Relaxed structures: IrCu3Al8

Biaxial strain was applied to IrCu3Al8 in the (001) plane. Positive strain is tensile. Indices refer to the conventional cell of the ordered crystal (C222). On the tetragonal axes of the simpler crystal in which Cu and Ir aren't told apart, (001) is of the type {110}. The atoms and the rest of the lattice relaxed, so that the only stress is the imposed one.

IrCu3Al8 (C222), +1% biaxial strain in the (001) plane, relaxed in r2SCAN (VASP):
{"group": "C222", "cell": {"a": 4.909, "b": 8.551, "c": 8.52}, "sites": [["Al", "4k", 0.25, 0.25, 0.5896], ["Al", "4k", 0.25, 0.25, 0.91], ["Al", "8l", 0.2444, 0.0898, 0.2497], ["Cu", "2b", 0, 0.5, 0], ["Cu", "2c", 0, 0.5, 0.5], ["Cu", "2d", 0, 0, 0.5], ["Ir", "2a", 0, 0, 0]]}

IrCu3Al8 (C222), +1% biaxial strain in the (001) plane, relaxed in PBE (VASP):
{"group": "C222", "cell": {"a": 4.973, "b": 8.632, "c": 8.606}, "sites": [["Al", "4k", 0.25, 0.25, 0.5913], ["Al", "4k", 0.25, 0.25, 0.9093], ["Al", "8l", 0.2432, 0.0911, 0.249], ["Cu", "2b", 0, 0.5, 0], ["Cu", "2c", 0, 0.5, 0.5], ["Cu", "2d", 0, 0, 0.5], ["Ir", "2a", 0, 0, 0]]}

IrCu3Al8 (C222), +2% biaxial strain in the (001) plane, relaxed in r2SCAN (VASP):
{"group": "C222", "cell": {"a": 4.958, "b": 8.636, "c": 8.438}, "sites": [["Al", "4k", 0.25, 0.25, 0.5875], ["Al", "4k", 0.25, 0.25, 0.9116], ["Al", "8l", 0.2447, 0.0904, 0.2498], ["Cu", "2b", 0, 0.5, 0], ["Cu", "2c", 0, 0.5, 0.5], ["Cu", "2d", 0, 0, 0.5], ["Ir", "2a", 0, 0, 0]]}

IrCu3Al8 (C222), +2% biaxial strain in the (001) plane, relaxed in PBE (VASP):
{"group": "C222", "cell": {"a": 5.022, "b": 8.717, "c": 8.52}, "sites": [["Al", "4k", 0.25, 0.25, 0.5892], ["Al", "4k", 0.25, 0.25, 0.9107], ["Al", "8l", 0.2433, 0.0921, 0.2492], ["Cu", "2b", 0, 0.5, 0], ["Cu", "2c", 0, 0.5, 0.5], ["Cu", "2d", 0, 0, 0.5], ["Ir", "2a", 0, 0, 0]]}

IrCu3Al8 (C222), +3% biaxial strain in the (001) plane, relaxed in r2SCAN (VASP):
{"group": "C222", "cell": {"a": 5.006, "b": 8.72, "c": 8.349}, "sites": [["Al", "4k", 0.25, 0.25, 0.5852], ["Al", "4k", 0.25, 0.25, 0.9133], ["Al", "8l", 0.2451, 0.0914, 0.25], ["Cu", "2b", 0, 0.5, 0], ["Cu", "2c", 0, 0.5, 0.5], ["Cu", "2d", 0, 0, 0.5], ["Ir", "2a", 0, 0, 0]]}

IrCu3Al8 (C222), +3% biaxial strain in the (001) plane, relaxed in PBE (VASP):
{"group": "C222", "cell": {"a": 5.071, "b": 8.803, "c": 8.436}, "sites": [["Al", "4k", 0.25, 0.25, 0.5873], ["Al", "4k", 0.25, 0.25, 0.9121], ["Al", "8l", 0.2436, 0.0932, 0.2493], ["Cu", "2b", 0, 0.5, 0], ["Cu", "2c", 0, 0.5, 0.5], ["Cu", "2d", 0, 0, 0.5], ["Ir", "2a", 0, 0, 0]]}

IrCu3Al8 (C222), +3% biaxial strain in the (001) plane, other dimensions held, relaxed in r2SCAN (VASP):
{"group": "C222", "cell": {"a": 5.006, "b": 8.72, "c": 8.606}, "sites": [["Al", "4k", 0.25, 0.25, 0.5886], ["Al", "4k", 0.25, 0.25, 0.9127], ["Al", "8l", 0.2426, 0.0895, 0.2486], ["Cu", "2b", 0, 0.5, 0], ["Cu", "2c", 0, 0.5, 0.5], ["Cu", "2d", 0, 0, 0.5], ["Ir", "2a", 0, 0, 0]]}

IrCu3Al8 (C222), +3% biaxial strain in the (001) plane, other dimensions held, relaxed in PBE (VASP):
{"group": "C222", "cell": {"a": 5.071, "b": 8.803, "c": 8.688}, "sites": [["Al", "4k", 0.25, 0.25, 0.5903], ["Al", "4k", 0.25, 0.25, 0.9116], ["Al", "8l", 0.2411, 0.0911, 0.2479], ["Cu", "2b", 0, 0.5, 0], ["Cu", "2c", 0, 0.5, 0.5], ["Cu", "2d", 0, 0, 0.5], ["Ir", "2a", 0, 0, 0]]}
